Ti3VO8 (C2/m)

The starting structure is that of TiO2 (P4_2/mnm), with 1/4 of the Ti replaced by V in one ordered arrangement.

Method
Structure relaxed by PBEsol in the program Quantum ESPRESSO. Relaxed separately: the machine-learned potential SevenNet-0.

Computing times, on virtual CPUs of a shared server
Method | k-points | One run
PBEsol (Quantum ESPRESSO) | 6×6×7 | 4.3 min on 16 CPUs
r2SCAN (VASP) | 6×6×7 | not given
SevenNet-0 | n/a | under 1 s on 1 CPU
One run is the wall time to compute the 12-atom cell from scratch, at fixed geometry with those k-points, plus any analysis of its bands, orbitals and charges, which differs between methods.

The density of states is a broadened average over interpolated bands, and can be 20% or more from the value at the Fermi level itself. The orbitals' densities at the program's own Fermi level add up to more than the PBEsol density of states. Two such values in three are over 10% too low, and some by half. PBEsol often misses the gap of magnetic compounds like this one. The spins were started parallel, and another order may lie lower. The k-mesh alone can make changes of about 3% in the density of states, so its trend here is hardly resolved.

Properties
Property | Method and value
Formation energy (eV/atom) | PBEsol gives −2.943
Spin moment per atom (μB) | PBEsol gives 0.08
Volume per atom (Å³) | PBEsol gives 10.13, SevenNet-0 gives 10.63
Bulk modulus (GPa) | SevenNet-0 gives 199
Density of states within 0.4 eV of E_F (states/eV per atom) | PBEsol gives 0.28

It has no band gap in PBEsol, and the states at the Fermi level are mainly V d.

Stability
At 0 K, SevenNet-0 finds it unstable, with imaginary vibration at the zone centre (down to 75i cm⁻¹).

Structure
The crystal is monoclinic, C2/m (No. 12), with a = 9.141 Å, b = 5.822 Å, c = 4.567 Å, β = 90.3°. Its sites are O 8j (0.097, 0.244, 0.305), 4i (0.349, 0, 0.194), 4i (0.151, 0, 0.797); Ti 2d (0, 1/2, 1/2), 4e (1/4, 1/4, 0); V 2c (0, 0, 1/2).